Relaxed structures: Sr2ZnP2

In Sr2ZnP2, one P atom in 12 was replaced by Si or S. All runs used one cell of 30 atoms, in which the atoms and the lattice relaxed.

Sr2ZnP2 (C2/c), relaxed in PBE (VASP):
{"group": "C2/c", "cell": {"a": 9.008, "b": 12.52, "c": 6.225, "beta": 133.71}, "sites": [["P", "8f", 0.21, 0.3886, 0.71], ["Sr", "8f", 0.1903, 0.1404, 0.6903], ["Zn", "4e", 0, 0.5, 0.75]]}

Si substituting for P in Sr2ZnP2 (C2/c), 1 in 12, spin-polarized, relaxed in PBE (VASP):
30
Lattice="3.2262 -6.2681 -3.122 -3.2912 -6.3017 3.1218 -6.5223 -0.0339 -12.4926" pbc="T T T"
Sr -4.609 -8.139 -12.503
P -5.166 -4.948 -12.498
Sr -5.306 -1.811 -12.531
Zn -6.564 -6.327 -10.937
P -5.174 -7.7 -9.373
P -7.942 -4.952 -9.395
Sr -4.537 -4.625 -9.362
Si -4.64 -1.44 -9.355
Sr -5.308 -10.776 -9.347
Sr -2.049 -8.062 -9.327
P -1.385 -4.845 -9.348
Zn -6.6 -6.342 -7.802
Zn -0.026 -6.258 -7.812
P -1.39 -7.672 -6.251
Sr -2.041 -4.486 -6.257
Sr -4.504 -8.017 -6.23
P -5.173 -4.896 -6.245
Zn -6.576 -6.325 -4.675
Zn -0.041 -6.273 -4.691
P -1.953 -11.175 -3.118
Sr -2.034 -8.057 -3.12
P -5.148 -7.677 -3.103
P 1.313 -7.689 -3.138
P -1.393 -4.888 -3.12
Sr -4.531 -4.54 -3.137
Sr -1.254 -1.771 -3.13
Zn -0.028 -6.283 -1.567
Sr -1.303 -10.84 -0.001
P -1.39 -7.705 -0.007
Sr -2.055 -4.538 -0.013

S substituting for P in Sr2ZnP2 (C2/c), 1 in 12, relaxed in PBE (VASP):
30
Lattice="3.2194 -6.2755 -3.1331 -3.2247 -6.2794 3.1351 -6.445 -0.0009 -12.5375" pbc="T T T"
Sr -5.187 -1.774 -12.562
Sr -4.517 -8.066 -12.547
P -5.063 -4.886 -12.53
Zn -6.439 -6.285 -10.981
Sr -4.449 -4.48 -9.473
Sr -5.171 -10.805 -9.418
Sr -1.98 -8.036 -9.389
P -5.117 -7.721 -9.379
P -7.801 -4.883 -9.398
P -1.388 -4.869 -9.412
S -4.677 -1.461 -9.413
Zn -6.364 -6.202 -7.926
Zn -0.006 -6.273 -7.827
Sr -4.466 -8.028 -6.264
P -1.376 -7.675 -6.261
P -5.134 -4.887 -6.267
Sr -1.988 -4.535 -6.256
Zn -0.004 -6.288 -4.692
Zn -6.369 -6.178 -4.603
P -5.152 -7.719 -3.158
P -1.882 -11.157 -3.14
Sr -1.992 -8.046 -3.123
P 1.358 -7.693 -3.136
P -1.351 -4.872 -3.127
Sr -4.424 -4.462 -3.061
Sr -1.241 -1.767 -3.125
Zn -0.003 -6.281 -1.572
Sr -1.257 -10.798 0.004
P -1.349 -7.696 -0.005
Sr -1.967 -4.517 0.007
